Computed properties of ScGaO3 (Pcca)

ScGaO3 was derived from BiGaO3 (Pcca) by replacing Bi by Sc.

Method
The geometry is from r2SCAN (our DFT code, 500 eV cutoff) under symmetry constraints. Single-point runs followed with the hybrid HSE06 (VASP). Values from PBEsol (our DFT code) and the machine-learned potential MACE-MPA-0+D3(BJ) follow a separate relaxation.

Computing times, on virtual CPUs of a shared AMD EPYC server
Method | k-points | One run
r2SCAN (our DFT code) | 4×4×2 | 35 s on 1 CPU
PBEsol (our DFT code) | 4×4×2 | 28 s on 1 CPU
r2SCAN+D3(BJ)-ATM (our DFT code) | 4×4×2 | 27 s on 1 CPU
mTASK (VASP) | 4×4×2 | not given
HSE06 (VASP) | 2×3×1 | not given
N12-SX (VASP) | 2×3×1 | not given
MACE-MPA-0+D3(BJ) | n/a | under 1 s on 1 CPU
One run is the wall time to compute the 20-atom cell from scratch, at fixed geometry with those k-points, plus any analysis of its bands, orbitals and charges, which differs between methods.

Structure
{"space_group": "Pcca (No. 54)", "abc_angstrom": [5.127, 4.934, 9.168], "angles": [90, 90, 90], "sites": [["O", "4c", 0, 0.713, 0.25], ["O", "8f", 0.0647, 0.2291, 0.0638], ["Ga", "4e", 0.25, 0.5, 0.1446], ["Sc", "4d", 0.25, 0, 0.3983]]}

Sc has 6 O at 2.00 to 2.34 Å; Ga has 4 O at 1.80 to 1.92 Å.

Properties
Property | Method and value
Band gap (eV) | r2SCAN gives 4.34, HSE06 gives 5.38, PBEsol gives 3.61
Formation energy (eV/atom) | r2SCAN gives −2.889, PBEsol gives −2.697, MACE-MPA-0+D3(BJ) gives −2.853
Volume per atom (Å³) | r2SCAN gives 11.60, PBEsol gives 11.52, MACE-MPA-0+D3(BJ) gives 11.73
Mean static permittivity | r2SCAN gives 19.5, PBEsol gives 22.1
Bulk modulus (GPa) | PBEsol gives 123, MACE-MPA-0+D3(BJ) gives 117
Harmonic-mean electron mass (m_e) | r2SCAN gives 0.480, PBEsol gives 0.448
Harmonic-mean hole mass (m_e) | r2SCAN gives 0.88, PBEsol gives 0.83
Mean electronic permittivity | r2SCAN gives 4.03, PBEsol gives 4.43

In r2SCAN the gap is direct; the valence edge is mainly O p.

Stability
At 0 K, r2SCAN finds no imaginary vibration at the zone centre.